Relaxed structures: BaAg2Bi2

In BaAg2Bi2, one Bi atom in 12 (5-fold site) was replaced by In or Au. All runs used one cell of 30 atoms, in which the atoms and the lattice relaxed.

BaAg2Bi2 (Cmme), relaxed in PBEsol (doubtful: the k-mesh, or the interpolation on it, may be too coarse):
{"group": "Cmme", "cell": {"a": 6.858, "b": 6.885, "c": 11.971}, "sites": [["Ag", "4a", 0.25, 0, 0], ["Ag", "4g", 0, 0.25, 0.3623], ["Ba", "4g", 0, 0.25, 0.7622], ["Bi", "4b", 0.25, 0, 0.5], ["Bi", "4g", 0, 0.25, 0.1306]]}

BaAg2Bi2 (Cmme), relaxed in r2SCAN:
{"group": "Cmme", "cell": {"a": 6.954, "b": 6.963, "c": 12.162}, "sites": [["Ag", "4a", 0.25, 0, 0], ["Ag", "4g", 0, 0.25, 0.3624], ["Ba", "4g", 0, 0.25, 0.7617], ["Bi", "4b", 0.25, 0, 0.5], ["Bi", "4g", 0, 0.25, 0.1316]]}

BaAg2Bi2 (Cmme), relaxed in HSE06:
{"group": "Cmme", "cell": {"a": 6.924, "b": 6.932, "c": 12.298}, "sites": [["Ag", "4a", 0.25, 0, 0], ["Ag", "4g", 0, 0.25, 0.6394], ["Ba", "4g", 0, 0.25, 0.2369], ["Bi", "4b", 0.25, 0, 0.5], ["Bi", "4g", 0, 0.25, 0.8678]]}

In substituting for Bi (5-fold site) in BaAg2Bi2 (Cmme), 1 in 12, relaxed in PBEsol (doubtful: the k-mesh, or the interpolation on it, may be too coarse):
{"group": "Cmm2", "cell": {"a": 6.896, "b": 20.816, "c": 11.732}, "sites": [["Ag", "2a", 0, 0, 0.6351], ["Ag", "2b", 0, 0.5, 0.3646], ["Ag", "4c", 0.25, 0.25, 0.9999], ["Ag", "4e", 0, 0.1662, 0.365], ["Ag", "4e", 0, 0.3321, 0.6398], ["Ag", "8f", 0.2279, 0.0767, 0.9979], ["Ba", "2a", 0, 0, 0.244], ["Ba", "2b", 0, 0.5, 0.755], ["Ba", "4e", 0, 0.169, 0.7618], ["Ba", "4e", 0, 0.3333, 0.2368], ["Bi", "2b", 0, 0.5, 0.1262], ["Bi", "4c", 0.25, 0.25, 0.5], ["Bi", "4e", 0, 0.1661, 0.1287], ["Bi", "4e", 0, 0.3393, 0.8772], ["Bi", "8f", 0.2486, 0.4161, 0.5009], ["In", "2a", 0, 0, 0.8613]]}

In substituting for Bi (5-fold site) in BaAg2Bi2 (Cmme), 1 in 12, relaxed in r2SCAN:
{"group": "Cmm2", "cell": {"a": 6.988, "b": 21.085, "c": 11.903}, "sites": [["Ag", "2a", 0, 0, 0.6375], ["Ag", "2b", 0, 0.5, 0.3656], ["Ag", "4c", 0.25, 0.25, 0.0003], ["Ag", "4e", 0, 0.1657, 0.3651], ["Ag", "4e", 0, 0.3318, 0.6389], ["Ag", "8f", 0.2285, 0.0766, 0.9976], ["Ba", "2a", 0, 0, 0.2448], ["Ba", "2b", 0, 0.5, 0.7538], ["Ba", "4e", 0, 0.1693, 0.7604], ["Ba", "4e", 0, 0.3333, 0.2375], ["Bi", "2b", 0, 0.5, 0.1275], ["Bi", "4c", 0.25, 0.25, 0.4992], ["Bi", "4e", 0, 0.1658, 0.1294], ["Bi", "4e", 0, 0.3391, 0.8752], ["Bi", "8f", 0.2491, 0.4162, 0.5014], ["In", "2a", 0, 0, 0.863]]}

In substituting for Bi (5-fold site) in BaAg2Bi2 (Cmme), 1 in 12, relaxed in HSE06:
{"group": "Cmm2", "cell": {"a": 6.962, "b": 20.972, "c": 12.053}, "sites": [["Ag", "2a", 0, 0, 0.6424], ["Ag", "2b", 0, 0.5, 0.3626], ["Ag", "4c", 0.25, 0.25, 0], ["Ag", "4e", 0, 0.1655, 0.3636], ["Ag", "4e", 0, 0.3323, 0.6385], ["Ag", "8f", 0.2329, 0.0792, 0.9996], ["Ba", "2a", 0, 0, 0.2413], ["Ba", "2b", 0, 0.5, 0.7534], ["Ba", "4e", 0, 0.1694, 0.7589], ["Ba", "4e", 0, 0.3332, 0.2389], ["Bi", "2b", 0, 0.5, 0.1271], ["Bi", "4c", 0.25, 0.25, 0.499], ["Bi", "4e", 0, 0.1664, 0.1307], ["Bi", "4e", 0, 0.3389, 0.8721], ["Bi", "8f", 0.2499, 0.0831, 0.5011], ["In", "2a", 0, 0, 0.8673]]}

Au substituting for Bi (5-fold site) in BaAg2Bi2 (Cmme), 1 in 12, relaxed in PBEsol (doubtful: the k-mesh, or the interpolation on it, may be too coarse):
{"group": "Cmm2", "cell": {"a": 6.881, "b": 20.721, "c": 11.755}, "sites": [["Ag", "2a", 0, 0, 0.6318], ["Ag", "2b", 0, 0.5, 0.3616], ["Ag", "4c", 0.25, 0.25, 0.9991], ["Ag", "4e", 0, 0.1654, 0.3635], ["Ag", "4e", 0, 0.331, 0.6409], ["Ag", "8f", 0.2252, 0.0761, 0.9993], ["Au", "2a", 0, 0, 0.8577], ["Ba", "2a", 0, 0, 0.2451], ["Ba", "2b", 0, 0.5, 0.7609], ["Ba", "4e", 0, 0.166, 0.7661], ["Ba", "4e", 0, 0.3326, 0.2347], ["Bi", "2b", 0, 0.5, 0.1243], ["Bi", "4c", 0.25, 0.25, 0.4988], ["Bi", "4e", 0, 0.1659, 0.1283], ["Bi", "4e", 0, 0.3396, 0.8773], ["Bi", "8f", 0.2467, 0.416, 0.501]]}

Au substituting for Bi (5-fold site) in BaAg2Bi2 (Cmme), 1 in 12, relaxed in r2SCAN:
{"group": "Cmm2", "cell": {"a": 6.976, "b": 21.031, "c": 11.899}, "sites": [["Ag", "2a", 0, 0, 0.6347], ["Ag", "2b", 0, 0.5, 0.362], ["Ag", "4c", 0.25, 0.25, 0.9994], ["Ag", "4e", 0, 0.1645, 0.3644], ["Ag", "4e", 0, 0.3306, 0.6385], ["Ag", "8f", 0.2285, 0.0777, 0.9994], ["Au", "2a", 0, 0, 0.8619], ["Ba", "2a", 0, 0, 0.2455], ["Ba", "2b", 0, 0.5, 0.7609], ["Ba", "4e", 0, 0.1673, 0.7639], ["Ba", "4e", 0, 0.3326, 0.2361], ["Bi", "2b", 0, 0.5, 0.1242], ["Bi", "4c", 0.25, 0.25, 0.4976], ["Bi", "4e", 0, 0.1657, 0.1292], ["Bi", "4e", 0, 0.3388, 0.8736], ["Bi", "8f", 0.2471, 0.4165, 0.502]]}

Au substituting for Bi (5-fold site) in BaAg2Bi2 (Cmme), 1 in 12, relaxed in HSE06:
{"group": "Cmm2", "cell": {"a": 6.959, "b": 20.982, "c": 12.01}, "sites": [["Ag", "2a", 0, 0, 0.6413], ["Ag", "2b", 0, 0.5, 0.3591], ["Ag", "4c", 0.25, 0.25, 0.9997], ["Ag", "4e", 0, 0.1639, 0.3634], ["Ag", "4e", 0, 0.3313, 0.6362], ["Ag", "8f", 0.2387, 0.0822, 0.0004], ["Au", "2a", 0, 0, 0.8701], ["Ba", "2a", 0, 0, 0.2419], ["Ba", "2b", 0, 0.5, 0.762], ["Ba", "4e", 0, 0.1681, 0.762], ["Ba", "4e", 0, 0.3321, 0.2386], ["Bi", "2b", 0, 0.5, 0.1234], ["Bi", "4c", 0.25, 0.25, 0.4969], ["Bi", "4e", 0, 0.166, 0.1305], ["Bi", "4e", 0, 0.3371, 0.869], ["Bi", "8f", 0.2485, 0.4175, 0.502]]}
